Computed properties of TiMo3Se5Te3 (P3m1)

TiMo3Se5Te3 was derived from TiPt3Se5Te3 (P3m1; itself made from PtSe2 by substitution) by replacing Pt by Sn, then replacing Sn by Mo.

How was it computed?
r2SCAN+rVV10: meta-GGA DFT (VASP), gave the structure
rev-vdW-DF2: plane-wave DFT (VASP), relaxed for itself

Computing times, on virtual CPUs of a shared Intel Xeon server
Method | k-points | One run
r2SCAN+rVV10 (VASP) | 10×10×2 | 4.9 min on 8 CPUs
rev-vdW-DF2 (VASP) | 10×10×2 | 3.1 min on 8 CPUs
HSE06 (VASP) | 6×6×1 | 9.8 min on 16 CPUs
One run is the wall time to compute the 12-atom cell from scratch, at fixed geometry with those k-points, plus any analysis of its bands, orbitals and charges, which differs between methods.

A machine-learned potential finds that this structure, once disturbed, distorts and gains at least 96 meV per atom. The density of states is a broadened average over interpolated bands, and can be 20% or more from the value at the Fermi level itself.

Where are the atoms?
data_TiMo3Se5Te3
_symmetry_space_group_name_H-M 'P3m1'
_symmetry_Int_Tables_number 156
_cell_length_a 3.451
_cell_length_b 3.451
_cell_length_c 26.56
_cell_angle_alpha 90
_cell_angle_beta 90
_cell_angle_gamma 120
loop_
_atom_site_label
_atom_site_fract_x
_atom_site_fract_y
_atom_site_fract_z
Ti1 0 0 0.2449
Se1 0.6667 0.3333 0.1881
Se2 0.3333 0.6667 0.0753
Se3 0.6667 0.3333 0.4404
Se4 0.6667 0.3333 0.6738
Se5 0.3333 0.6667 0.5619
Te1 0.3333 0.6667 0.3163
Te2 0.6667 0.3333 0.9441
Te3 0.3333 0.6667 0.805
Mo1 0 0 0.0158
Mo2 0 0 0.5012
Mo3 0 0 0.7332

What does the calculation predict?
Formation energy (eV/atom): r2SCAN+rVV10 gives −0.519, rev-vdW-DF2 gives −0.459
Volume per atom (Å³): r2SCAN+rVV10 gives 22.82, rev-vdW-DF2 gives 22.41
Density of states within 0.4 eV of E_F (states/eV per atom): r2SCAN+rVV10 gives 0.53, rev-vdW-DF2 gives 0.56

It has no band gap in r2SCAN+rVV10.